Relaxed structures: Y3P2Bi

Hydrostatic pressure was applied to Y3P2Bi. The atoms and the lattice relaxed at each pressure.

Y3P2Bi (P-3m1), at 1 GPa, relaxed in r2SCAN (VASP):
{"group": "P-3m1", "cell": {"a": 4.102, "c": 20.707}, "sites": [["Bi", "2d", "1/3", "2/3", 0.1726], ["P", "1a", 0, 0, 0], ["P", "1b", 0, 0, 0.5], ["P", "2d", "1/3", "2/3", 0.6556], ["Y", "2c", 0, 0, 0.2705], ["Y", "2d", "1/3", "2/3", 0.4233], ["Y", "2d", "1/3", "2/3", 0.924]]}

Y3P2Bi (P-3m1), at 1 GPa, relaxed in PBEsol (VASP):
{"group": "P-3m1", "cell": {"a": 4.014, "c": 20.746}, "sites": [["Bi", "2d", "1/3", "2/3", 0.1737], ["P", "1a", 0, 0, 0], ["P", "1b", 0, 0, 0.5], ["P", "2d", "1/3", "2/3", 0.654], ["Y", "2c", 0, 0, 0.2742], ["Y", "2d", "1/3", "2/3", 0.4247], ["Y", "2d", "1/3", "2/3", 0.9257]]}

Y3P2Bi (P-3m1), at 2 GPa, relaxed in r2SCAN (VASP):
{"group": "P-3m1", "cell": {"a": 4.084, "c": 20.637}, "sites": [["Bi", "2d", "1/3", "2/3", 0.1727], ["P", "1a", 0, 0, 0], ["P", "1b", 0, 0, 0.5], ["P", "2d", "1/3", "2/3", 0.6556], ["Y", "2c", 0, 0, 0.2706], ["Y", "2d", "1/3", "2/3", 0.4234], ["Y", "2d", "1/3", "2/3", 0.9241]]}

Y3P2Bi (P-3m1), at 2 GPa, relaxed in PBEsol (VASP):
{"group": "P-3m1", "cell": {"a": 3.998, "c": 20.675}, "sites": [["Bi", "2d", "1/3", "2/3", 0.1737], ["P", "1a", 0, 0, 0], ["P", "1b", 0, 0, 0.5], ["P", "2d", "1/3", "2/3", 0.6541], ["Y", "2c", 0, 0, 0.2741], ["Y", "2d", "1/3", "2/3", 0.4246], ["Y", "2d", "1/3", "2/3", 0.9257]]}

Y3P2Bi (P-3m1), at 4 GPa, relaxed in r2SCAN (VASP):
{"group": "P-3m1", "cell": {"a": 4.051, "c": 20.512}, "sites": [["Bi", "2d", "1/3", "2/3", 0.1727], ["P", "1a", 0, 0, 0], ["P", "1b", 0, 0, 0.5], ["P", "2d", "1/3", "2/3", 0.6555], ["Y", "2c", 0, 0, 0.2708], ["Y", "2d", "1/3", "2/3", 0.4234], ["Y", "2d", "1/3", "2/3", 0.9242]]}

Y3P2Bi (P-3m1), at 4 GPa, relaxed in PBEsol (VASP):
{"group": "P-3m1", "cell": {"a": 3.967, "c": 20.542}, "sites": [["Bi", "2d", "1/3", "2/3", 0.1736], ["P", "1a", 0, 0, 0], ["P", "1b", 0, 0, 0.5], ["P", "2d", "1/3", "2/3", 0.6541], ["Y", "2c", 0, 0, 0.2739], ["Y", "2d", "1/3", "2/3", 0.4246], ["Y", "2d", "1/3", "2/3", 0.9256]]}
